Relaxed structures: MoP

In MoP, one Mo atom in 18 was replaced by Al, Ca or Y. All runs used one cell of 36 atoms, in which the atoms and the lattice relaxed.

Al substituting for Mo in MoP (P3m1), 1 in 18, relaxed in r2SCAN:
{"group": "R3m", "cell": {"a": 9.744, "c": 19.053}, "sites": [["Al", "3a", 0, 0, 0.9998], ["Mo", "3a", 0, 0, 0.1652], ["Mo", "3a", 0, 0, 0.3326], ["Mo", "3a", 0, 0, 0.4998], ["Mo", "3a", 0, 0, 0.6676], ["Mo", "3a", 0, 0, 0.835], ["Mo", "18c", 0.0004, 0.3326, 0.3334], ["Mo", "18c", 0.0017, 0.3346, 0.1666], ["P", "9b", 0.2201, 0.4401, 0.5818], ["P", "9b", 0.2205, 0.441, 0.7514], ["P", "9b", 0.2207, 0.1103, 0.5837], ["P", "9b", 0.2217, 0.4434, 0.9166], ["P", "9b", 0.2218, 0.1109, 0.416], ["P", "9b", 0.2222, 0.4443, 0.4172]]}

Al substituting for Mo in MoP (P3m1), 1 in 18, relaxed in PBEsol:
{"group": "R3m", "cell": {"a": 9.653, "c": 19.024}, "sites": [["Al", "3a", 0, 0, 0.9997], ["Mo", "3a", 0, 0, 0.1656], ["Mo", "3a", 0, 0, 0.3327], ["Mo", "3a", 0, 0, 0.4997], ["Mo", "3a", 0, 0, 0.6674], ["Mo", "3a", 0, 0, 0.8347], ["Mo", "18c", 0.0006, 0.3327, 0.3334], ["Mo", "18c", 0.0016, 0.3344, 0.1666], ["P", "9b", 0.2202, 0.4404, 0.582], ["P", "9b", 0.2207, 0.4414, 0.7512], ["P", "9b", 0.2207, 0.1104, 0.5835], ["P", "9b", 0.2217, 0.4435, 0.9166], ["P", "9b", 0.2219, 0.1109, 0.4161], ["P", "9b", 0.2222, 0.4444, 0.4172]]}

Ca substituting for Mo in MoP (P3m1), 1 in 18, relaxed in r2SCAN:
{"group": "R3m", "cell": {"a": 9.799, "c": 19.168}, "sites": [["Ca", "3a", 0, 0, 0.0001], ["Mo", "3a", 0, 0, 0.1665], ["Mo", "3a", 0, 0, 0.3325], ["Mo", "3a", 0, 0, 0.4993], ["Mo", "3a", 0, 0, 0.6678], ["Mo", "3a", 0, 0, 0.8341], ["Mo", "18c", 0.0034, 0.3343, 0.3333], ["Mo", "18c", 0.0045, 0.3372, 0.1665], ["P", "9b", 0.2168, 0.4336, 0.579], ["P", "9b", 0.217, 0.434, 0.7549], ["P", "9b", 0.2189, 0.1095, 0.5838], ["P", "9b", 0.2209, 0.4419, 0.9168], ["P", "9b", 0.2219, 0.111, 0.4148], ["P", "9b", 0.2221, 0.1111, 0.7509]]}

Ca substituting for Mo in MoP (P3m1), 1 in 18, relaxed in PBEsol:
{"group": "R3m", "cell": {"a": 9.697, "c": 19.128}, "sites": [["Ca", "3a", 0, 0, 0.0001], ["Mo", "3a", 0, 0, 0.1666], ["Mo", "3a", 0, 0, 0.3326], ["Mo", "3a", 0, 0, 0.4993], ["Mo", "3a", 0, 0, 0.6676], ["Mo", "3a", 0, 0, 0.8341], ["Mo", "18c", 0.0035, 0.3345, 0.3333], ["Mo", "18c", 0.0041, 0.3368, 0.1665], ["P", "9b", 0.2174, 0.4348, 0.5797], ["P", "9b", 0.2176, 0.4352, 0.7542], ["P", "9b", 0.2192, 0.1096, 0.5836], ["P", "9b", 0.221, 0.442, 0.9167], ["P", "9b", 0.222, 0.111, 0.751], ["P", "9b", 0.2221, 0.1111, 0.415]]}

Y substituting for Mo in MoP (P3m1), 1 in 18, relaxed in r2SCAN:
{"group": "R3m", "cell": {"a": 9.801, "c": 19.196}, "sites": [["Mo", "3a", 0, 0, 0.1672], ["Mo", "3a", 0, 0, 0.3328], ["Mo", "3a", 0, 0, 0.4995], ["Mo", "3a", 0, 0, 0.6675], ["Mo", "3a", 0, 0, 0.8335], ["Mo", "18c", 0.0033, 0.334, 0.3333], ["Mo", "18c", 0.0046, 0.337, 0.1665], ["P", "9b", 0.2162, 0.4325, 0.5793], ["P", "9b", 0.2165, 0.433, 0.7545], ["P", "9b", 0.2193, 0.1097, 0.5837], ["P", "9b", 0.2213, 0.4427, 0.9166], ["P", "9b", 0.2215, 0.1107, 0.415], ["P", "9b", 0.2222, 0.1111, 0.7509], ["Y", "3a", 0, 0, 0.0001]]}

Y substituting for Mo in MoP (P3m1), 1 in 18, relaxed in PBEsol:
{"group": "R3m", "cell": {"a": 9.701, "c": 19.156}, "sites": [["Mo", "3a", 0, 0, 0.1672], ["Mo", "3a", 0, 0, 0.3328], ["Mo", "3a", 0, 0, 0.4995], ["Mo", "3a", 0, 0, 0.6674], ["Mo", "3a", 0, 0, 0.8335], ["Mo", "18c", 0.0034, 0.3342, "1/3"], ["Mo", "18c", 0.0042, 0.3367, 0.1665], ["P", "9b", 0.2167, 0.4334, 0.5798], ["P", "9b", 0.217, 0.4339, 0.754], ["P", "9b", 0.2195, 0.1097, 0.5836], ["P", "9b", 0.2213, 0.4427, 0.9166], ["P", "9b", 0.2217, 0.1108, 0.4152], ["P", "9b", 0.2221, 0.1111, 0.7509], ["Y", "3a", 0, 0, 0.0001]]}
